Relaxed structures: MgSc2ZrO

In MgSc2ZrO, a fraction x of the Sc atoms was replaced by La. Every composition used one cell of 10 atoms with 4 of these sites, and the atoms and the lattice relaxed.

MgSc2ZrO (P4/mmm), relaxed in SOGGA11 (VASP):
{"group": "P4/mmm", "cell": {"a": 4.511, "c": 4.532}, "sites": [["Mg", "1a", 0, 0, 0], ["O", "1d", 0.5, 0.5, 0.5], ["Sc", "2e", 0, 0.5, 0.5], ["Zr", "1c", 0.5, 0.5, 0]]}

Mg2LaSc3Zr2O2 (Fmmm), relaxed in PBEsol (our DFT code):
{"group": "Fmmm", "cell": {"a": 8.8, "b": 9.046, "c": 9.378}, "sites": [["La", "4a", 0, 0, 0], ["Mg", "8e", 0.25, 0.25, 0], ["O", "8i", 0, 0, 0.2723], ["Sc", "4b", 0, 0, 0.5], ["Sc", "8d", 0.25, 0, 0.25], ["Zr", "8c", 0, 0.25, 0.25]]}

MgLaScZrO (Pmmm), relaxed in r2SCAN (our DFT code):
{"group": "Pmmm", "cell": {"a": 4.397, "b": 4.668, "c": 5.058}, "sites": [["La", "1f", 0.5, 0.5, 0], ["Mg", "1a", 0, 0, 0], ["O", "1h", 0.5, 0.5, 0.5], ["Sc", "1g", 0, 0.5, 0.5], ["Zr", "1d", 0.5, 0, 0.5]]}

MgLaScZrO (Pmmm), relaxed in PBEsol (our DFT code):
{"group": "Pmmm", "cell": {"a": 4.383, "b": 4.58, "c": 4.997}, "sites": [["La", "1f", 0.5, 0.5, 0], ["Mg", "1a", 0, 0, 0], ["O", "1h", 0.5, 0.5, 0.5], ["Sc", "1g", 0, 0.5, 0.5], ["Zr", "1d", 0.5, 0, 0.5]]}

MgLaScZrO (Pmmm), relaxed in SOGGA11 (VASP):
{"group": "Pmmm", "cell": {"a": 4.521, "b": 4.534, "c": 4.992}, "sites": [["La", "1f", 0.5, 0.5, 0], ["Mg", "1a", 0, 0, 0], ["O", "1h", 0.5, 0.5, 0.5], ["Sc", "1g", 0, 0.5, 0.5], ["Zr", "1d", 0.5, 0, 0.5]]}

MgLaScZrO (Pmmm), relaxed in HSE06 (our DFT code):
{"group": "Pmmm", "cell": {"a": 4.355, "b": 4.693, "c": 5.055}, "sites": [["La", "1f", 0.5, 0.5, 0], ["Mg", "1a", 0, 0, 0], ["O", "1h", 0.5, 0.5, 0.5], ["Sc", "1g", 0, 0.5, 0.5], ["Zr", "1d", 0.5, 0, 0.5]]}

Mg2La3ScZr2O2 (Fmmm), relaxed in PBEsol (our DFT code):
{"group": "Fmmm", "cell": {"a": 8.756, "b": 9.642, "c": 10.166}, "sites": [["La", "4b", 0, 0, 0.5], ["La", "8c", 0, 0.25, 0.25], ["Mg", "8d", 0.25, 0, 0.25], ["O", "8h", 0, 0.2271, 0], ["Sc", "4a", 0, 0, 0], ["Zr", "8e", 0.25, 0.25, 0]]}

MgLa2ZrO (P4/mmm), relaxed in r2SCAN (our DFT code):
{"group": "P4/mmm", "cell": {"a": 5.314, "c": 4.287}, "sites": [["La", "2e", 0, 0.5, 0.5], ["Mg", "1a", 0, 0, 0], ["O", "1d", 0.5, 0.5, 0.5], ["Zr", "1c", 0.5, 0.5, 0]]}

MgLa2ZrO (P4/mmm), relaxed in PBEsol (our DFT code):
{"group": "P4/mmm", "cell": {"a": 5.19, "c": 4.287}, "sites": [["La", "2e", 0, 0.5, 0.5], ["Mg", "1a", 0, 0, 0], ["O", "1d", 0.5, 0.5, 0.5], ["Zr", "1c", 0.5, 0.5, 0]]}
